VPd5Te (P4/mmm)

VPd5Te was derived from CrPd5Te (P4/mmm) by replacing Cr by V.

Method
We optimised the atoms and lattice with plane-wave r2SCAN in VASP, keeping the symmetry. We then ran TM (VASP) on the result. For comparison we relaxed it with PBEsol (VASP) and the machine-learned potential MACE-MPA-0.

Computing times, on virtual CPUs of a shared Intel Xeon server
Method | k-points | One run
r2SCAN (VASP) | 6×6×6 | 4.1 min on 12 CPUs
PBEsol (VASP) | 6×6×6 | 3.7 min on 6 CPUs
TM (VASP) | 6×6×6 | 6.5 min on 8 CPUs
HSE06 (VASP) | 3×3×3 | 35 min on 16 CPUs
MACE-MPA-0 | n/a | under 1 s on 1 CPU
One run is the wall time to compute the 14-atom cell from scratch, at fixed geometry with those k-points, plus any analysis of its bands, orbitals and charges, which differs between methods.

r2SCAN tends to overstate a metal's moments. TM is Tao and Mo's meta-GGA, which comes from an expansion of the density matrix. The density of states is a broadened average over interpolated bands, and can be 20% or more from the value at the Fermi level itself. Bulk VPd5Te was computed with one antiparallel order, which can lower its symmetry. At its relaxed geometry under PBEsol, the parallel order ends within 15 meV per magnetic atom, so the true order is left open. That test may not hold for r2SCAN, which finds much larger moments.

Properties
Method | Formation energy (eV/atom) | Volume per atom (Å³) | Bulk modulus (GPa) | Density of states within 0.4 eV of E_F (states/eV per atom)
r2SCAN | −0.278 | 16.96 | n/a | 0.71
PBEsol | −0.233 | 16.39 | n/a | 0.90
MACE-MPA-0 | −0.245 | 17.00 | 109 | n/a
TM | n/a | n/a | n/a | 0.77

It has no band gap in r2SCAN, and the states at the Fermi level are mainly Pd d and V d.

Stability
At 0 K, MACE-MPA-0 finds no imaginary vibration in a supercell of 56 atoms.

Structure
data_VPd5Te
_symmetry_space_group_name_H-M 'P4/mmm'
_symmetry_Int_Tables_number 123
_cell_length_a 3.978
_cell_length_b 3.978
_cell_length_c 7.501
_cell_angle_alpha 90
_cell_angle_beta 90
_cell_angle_gamma 90
loop_
_atom_site_label
_atom_site_fract_x
_atom_site_fract_y
_atom_site_fract_z
V1 0 0 0
Pd1 0.5 0.5 0
Pd2 0 0.5 0.2525
Te1 0.5 0.5 0.5